Computed properties of BaSrZr2O6 (Fm-3m)

BaSrZr2O6 was modelled from BaSrTi2O6 (Fm-3m; itself made from SrTiO3 by substitution) by replacing Ti by Zr.

Method
VASP relaxed the cell in PBEsol, with PBE PAW potentials (O, Sr_sv, Zr_sv, Ba_sv), a 520 eV cutoff, Gaussian smearing of 0.1 eV. A copy was also relaxed with the machine-learned potential MACE-MPA-0.

Computing times, on virtual CPUs of a shared server
Method | k-points | One run
PBEsol (VASP) | 7×7×7 | 2.6 min on 1 CPU
MACE-MPA-0 | n/a | under 1 s on 1 CPU
One run is the wall time to compute the 10-atom cell from scratch, at fixed geometry with those k-points, plus any analysis of its bands, orbitals and charges, which differs between methods.

A machine-learned potential finds that this structure, once disturbed, distorts and gains at least 14 meV per atom.

Structure
The crystal is cubic (Fm-3m). Its primitive cell in POSCAR format:
BaSrZr2O6
1.0
0 4.1631 4.1631
4.1631 0 4.1631
4.1631 4.1631 0
O Zr Sr Ba
6 2 1 1
Direct
0 0.5 0
0 0 0.5
0.5 0 0
0.5 0 0.5
0.5 0.5 0
0 0.5 0.5
0.25 0.25 0.25
0.75 0.75 0.75
0 0 0
0.5 0.5 0.5

Zr has 6 O at 2.08 Å.

Properties
Property | PBEsol | MACE-MPA-0
Band gap (eV) | 3.19 | n/a
Formation energy (eV/atom) | −3.376 | −3.364
Volume per atom (Å³) | 14.43 | 15.10
Bulk modulus (GPa) | n/a | 153
Harmonic-mean electron mass (m_e) | 0.479 | n/a

In PBEsol the gap is direct; the valence edge is mainly O p; the conduction edge is mainly Zr d.

Experiment
A sample of this composition has been made, with a cell that fits Imma (Rout, 2006).

Stability
At 0 K, MACE-MPA-0 finds it unstable, with imaginary vibration at the zone centre (down to 140i cm⁻¹).